Relaxed structures: Zr2VFe3

In Zr2VFe3, one V atom in 6 was replaced by Cr, Sn or Ta. All runs used one cell of 36 atoms, in which the atoms and the lattice relaxed.

Zr2VFe3 (P63/mmc), spin-polarized, relaxed in PBEsol:
{"group": "P6_3/mmc", "cell": {"a": 5.016, "c": 7.748}, "sites": [["Fe", "6h", 0.1702, 0.3404, 0.75], ["V", "2a", 0, 0, 0], ["Zr", "4f", "1/3", "2/3", 0.0613]]}

Cr substituting for V in Zr2VFe3 (P63/mmc), 1 in 6, spin-polarized, relaxed in PBEsol:
{"group": "R-3", "cell": {"a": 8.668, "c": 23.27}, "sites": [["Cr", "3a", 0, 0, 0], ["Fe", "18f", 0, 0.1708, 0.75], ["Fe", "18f", 0.0001, 0.1687, 0.0827], ["Fe", "18f", 0.0002, 0.8295, 0.5833], ["V", "3b", 0, 0, 0.5], ["V", "6c", 0, 0, 0.167], ["V", "6c", 0, 0, 0.333], ["Zr", "18f", 0, 0.668, 0.0202], ["Zr", "18f", 0.0001, 0.3335, 0.5207]]}

Sn substituting for V in Zr2VFe3 (P63/mmc), 1 in 6, spin-polarized, relaxed in PBEsol:
{"group": "R-3", "cell": {"a": 8.691, "c": 23.642}, "sites": [["Fe", "18f", 0.0007, 0.1694, 0.2502], ["Fe", "18f", 0.0012, 0.8314, 0.4165], ["Fe", "18f", 0.0012, 0.177, 0.9118], ["Sn", "3a", 0, 0, 0], ["V", "3b", 0, 0, 0.5], ["V", "6c", 0, 0, 0.1659], ["V", "6c", 0, 0, 0.3339], ["Zr", "18f", 0, 0.3349, 0.1457], ["Zr", "18f", 0.0001, 0.3364, 0.0215]]}

Sn substituting for V in Zr2VFe3 (P63/mmc), 1 in 6, spin-polarized, relaxed in r2SCAN (doubtful):
{"group": "R-3", "cell": {"a": 8.831, "c": 24.91}, "sites": [["Fe", "18f", 0.0001, 0.1733, 0.9127], ["Fe", "18f", 0.0001, 0.8306, 0.4167], ["Fe", "18f", 0.0002, 0.1703, 0.2503], ["Sn", "3a", 0, 0, 0], ["V", "3b", 0, 0, 0.5], ["V", "6c", 0, 0, 0.1682], ["V", "6c", 0, 0, 0.3336], ["Zr", "18f", 0.0001, 0.3327, 0.4791], ["Zr", "18f", 0.0006, 0.6634, 0.9784]]}

Ta substituting for V in Zr2VFe3 (P63/mmc), 1 in 6, spin-polarized, relaxed in PBEsol:
{"group": "R-3", "cell": {"a": 8.718, "c": 23.345}, "sites": [["Fe", "18f", 0.0002, 0.8258, 0.914], ["Fe", "18f", 0.0004, 0.8305, 0.2502], ["Fe", "18f", 0.0006, 0.1699, 0.4166], ["Ta", "3a", 0, 0, 0], ["V", "3b", 0, 0, 0.5], ["V", "6c", 0, 0, 0.1668], ["V", "6c", 0, 0, 0.3335], ["Zr", "18f", 0, 0.3339, 0.8537], ["Zr", "18f", 0.0001, 0.6635, 0.0208]]}

Ta substituting for V in Zr2VFe3 (P63/mmc), 1 in 6, spin-polarized, relaxed in r2SCAN (doubtful):
{"group": "R-3", "cell": {"a": 8.839, "c": 24.766}, "sites": [["Fe", "18f", 0.0001, 0.8277, 0.9148], ["Fe", "18f", 0.0003, 0.8302, 0.25], ["Fe", "18f", 0.0004, 0.17, 0.4169], ["Ta", "3a", 0, 0, 0], ["V", "3b", 0, 0, 0.5], ["V", "6c", 0, 0, 0.1676], ["V", "6c", 0, 0, 0.3335], ["Zr", "18f", 0.0001, 0.666, 0.8125], ["Zr", "18f", 0.0001, 0.3356, 0.9789]]}
